Relaxed structures: Hf4N3

Films of Hf4N3 with (11-20) faces were cut to different thicknesses. Each has the bulk's composition, and bare surfaces. The in-plane lattice was held at the bulk's, and all atoms relaxed.

Hf4N3 (R3m), relaxed in PBE (Quantum ESPRESSO):
{"group": "R3m", "cell": {"a": 3.197, "c": 31.767}, "sites": [["Hf", "3a", 0, 0, 0.209], ["Hf", "3a", 0, 0, 0.3744], ["Hf", "3a", 0, 0, 0.6251], ["Hf", "3a", 0, 0, 0.7936], ["N", "3a", 0, 0, 0.0854], ["N", "3a", 0, 0, 0.4994], ["N", "3a", 0, 0, 0.9982]]}

The (11-20) surface of Hf4N3 (R3m), 4.8 Å film, relaxed in PBE (Quantum ESPRESSO):
21
Lattice="10.7487 0 0 -0.9511 5.4557 0 0 0 16.1974" pbc="T T F"
Hf 9.375 0.848 6.503
Hf 5.879 4.07 6.538
N 5.407 0.09 6.568
Hf 3.809 1.619 6.557
N 10.146 2.695 6.636
N 2.23 3.123 6.602
Hf 0.587 4.419 6.591
N 2.751 0.476 8.099
Hf 6.572 1.187 8.099
Hf 1.049 1.942 8.099
N 4.833 2.679 8.099
Hf 8.723 3.452 8.099
Hf 3.324 4.335 8.099
N 9.689 5.42 8.099
N 5.407 0.09 9.63
Hf 3.809 1.619 9.641
N 10.146 2.695 9.561
N 2.23 3.123 9.596
Hf 0.587 4.419 9.606
Hf 9.375 0.848 9.695
Hf 5.879 4.07 9.659

The (11-20) surface of Hf4N3 (R3m), 6.4 Å film, relaxed in PBE (Quantum ESPRESSO):
28
Lattice="10.7487 0 0 -0.9511 5.4557 0 0 0 17.7961" pbc="T T F"
Hf 5.903 4.09 6.485
N 5.389 0.059 6.579
Hf 9.367 0.827 6.557
Hf 3.765 1.624 6.584
N 2.25 3.141 6.635
Hf 0.61 4.409 6.562
N 10.178 2.687 6.657
N 2.697 0.422 8.006
N 4.892 2.747 8.026
N 9.692 5.433 8.022
Hf 6.527 1.199 8.075
Hf 0.999 1.954 8.13
Hf 8.753 3.456 8.063
Hf 3.355 4.341 8.084
Hf 9.229 0.728 9.733
Hf 3.831 1.614 9.712
Hf 6.051 3.927 9.721
Hf 0.523 4.682 9.666
N 5.368 0.019 9.77
N 10.168 2.705 9.774
N 2.222 3.15 9.79
N 9.703 5.415 11.139
N 2.726 0.413 11.161
Hf 1.086 1.681 11.234
N 4.913 2.787 11.217
Hf 8.892 3.555 11.24
Hf 3.289 4.352 11.212
Hf 6.379 1.362 11.311

The (11-20) surface of Hf4N3 (R3m), 8.0 Å film, relaxed in PBE (Quantum ESPRESSO):
35
Lattice="10.7487 0 0 -0.9511 5.4557 0 0 0 19.3948" pbc="T T F"
Hf 9.363 0.829 6.531
Hf 5.882 4.091 6.491
N 5.365 0.06 6.579
Hf 3.772 1.614 6.584
Hf 0.584 4.442 6.583
N 10.19 2.685 6.654
N 2.24 3.15 6.657
N 2.696 0.456 8.04
N 4.881 2.728 8.019
N 9.722 5.42 7.99
Hf 6.563 1.172 8.057
Hf 0.997 1.973 8.106
Hf 8.771 3.433 8.115
Hf 3.327 4.334 8.085
N 5.401 0.057 9.697
Hf 9.305 0.686 9.697
Hf 3.871 1.616 9.697
N 10.176 2.701 9.697
N 2.203 3.148 9.697
Hf 6.02 3.925 9.697
Hf 0.505 4.703 9.697
Hf 6.563 1.172 11.338
Hf 0.997 1.973 11.289
Hf 8.771 3.433 11.28
Hf 3.327 4.334 11.309
N 2.696 0.456 11.355
N 4.881 2.728 11.375
N 9.722 5.42 11.405
N 10.19 2.685 12.74
N 2.24 3.15 12.738
N 5.365 0.06 12.816
Hf 3.772 1.614 12.811
Hf 0.584 4.442 12.811
Hf 9.363 0.829 12.864
Hf 5.882 4.091 12.904
